Relaxed structures: HfSnO4

Biaxial strain was applied to HfSnO4 in the (001) plane. Positive strain is tensile. Indices refer to the conventional cell of the ordered crystal (Cmmm). On the tetragonal axes of the simpler crystal in which Sn and Hf aren't told apart, (001) is of the type {001}. The atoms and the rest of the lattice relaxed, so that the only stress is the imposed one.

HfSnO4 (Cmmm), -1% biaxial strain in the (001) plane, relaxed in PBEsol (GPAW):
{"group": "Cmmm", "cell": {"a": 6.718, "b": 6.766, "c": 3.221}, "sites": [["Hf", "2b", 0, 0.5, 0], ["O", "4h", 0.1953, 0.5, 0.5], ["O", "4i", 0, 0.1934, 0], ["Sn", "2d", 0, 0, 0.5]]}

HfSnO4 (Cmmm), -0.5% biaxial strain in the (001) plane, relaxed in PBEsol (GPAW):
{"group": "Cmmm", "cell": {"a": 6.751, "b": 6.801, "c": 3.21}, "sites": [["Hf", "2b", 0, 0.5, 0], ["O", "4h", 0.1954, 0.5, 0.5], ["O", "4i", 0, 0.1937, 0], ["Sn", "2d", 0, 0, 0.5]]}

HfSnO4 (Cmmm), +0.5% biaxial strain in the (001) plane, relaxed in PBEsol (GPAW):
{"group": "Cmmm", "cell": {"a": 6.819, "b": 6.869, "c": 3.189}, "sites": [["Hf", "2b", 0, 0.5, 0], ["O", "4h", 0.1955, 0.5, 0.5], ["O", "4i", 0, 0.194, 0], ["Sn", "2d", 0, 0, 0.5]]}

HfSnO4 (Cmmm), +1% biaxial strain in the (001) plane, relaxed in PBEsol (GPAW):
{"group": "Cmmm", "cell": {"a": 6.853, "b": 6.903, "c": 3.179}, "sites": [["Hf", "2b", 0, 0.5, 0], ["O", "4h", 0.1955, 0.5, 0.5], ["O", "4i", 0, 0.1941, 0], ["Sn", "2d", 0, 0, 0.5]]}

HfSnO4 (Cmmm), +1% biaxial strain in the (001) plane, other dimensions held, relaxed in PBEsol (GPAW):
{"group": "Cmmm", "cell": {"a": 6.853, "b": 6.903, "c": 3.199}, "sites": [["Hf", "2b", 0, 0.5, 0], ["O", "4h", 0.1951, 0.5, 0.5], ["O", "4i", 0, 0.1939, 0], ["Sn", "2d", 0, 0, 0.5]]}
